Computed properties of Au6GaSb (Pmm2)

This crystal was built from Ag6GaSb (Pmm2; itself made from Ag3Sn by substitution) by replacing Ag by Au.

PBEsol: plane-wave DFT (our DFT code), gave the structure
PET-OMAD-S: machine-learned potential, relaxed for itself

Computing times, on virtual CPUs of a shared Intel Xeon (Granite Rapids) server
Method | k-points | One run
PBEsol (our DFT code) | 8×7×8 | 3.5 min on 2 CPUs
r2SCAN (VASP) | 8×7×8 | not given
PET-OMAD-S | n/a | under 1 s on 1 CPU
One run is the wall time to compute the 8-atom cell from scratch, at fixed geometry with those k-points, plus any analysis of its bands, orbitals and charges, which differs between methods.

The density of states is a broadened average over interpolated bands, and can be 20% or more from the value at the Fermi level itself.

data_Au6GaSb
_symmetry_space_group_name_H-M 'Pmm2'
_symmetry_Int_Tables_number 25
_cell_length_a 4.547
_cell_length_b 6.486
_cell_length_c 4.874
_cell_angle_alpha 90
_cell_angle_beta 90
_cell_angle_gamma 90
loop_
_atom_site_label
_atom_site_fract_x
_atom_site_fract_y
_atom_site_fract_z
Ga1 0.5 0.5 0.681
Au1 0.5 0 0.6794
Au2 0 0.5 0.3419
Au3 0 0.2649 0.8225
Au4 0.5 0.2684 0.1716
Sb1 0 0 0.3095

At 0 K, PET-OMAD-S finds a vibration that is very soft or unstable.

Property | PBEsol | PET-OMAD-S
Formation energy (eV/atom) | −0.020 | −0.020
Volume per atom (Å³) | 17.97 | 17.81
Bulk modulus (GPa) | n/a | 123
Density of states at E_F (states/eV per atom) | 0.32 | n/a

It has no band gap in PBEsol.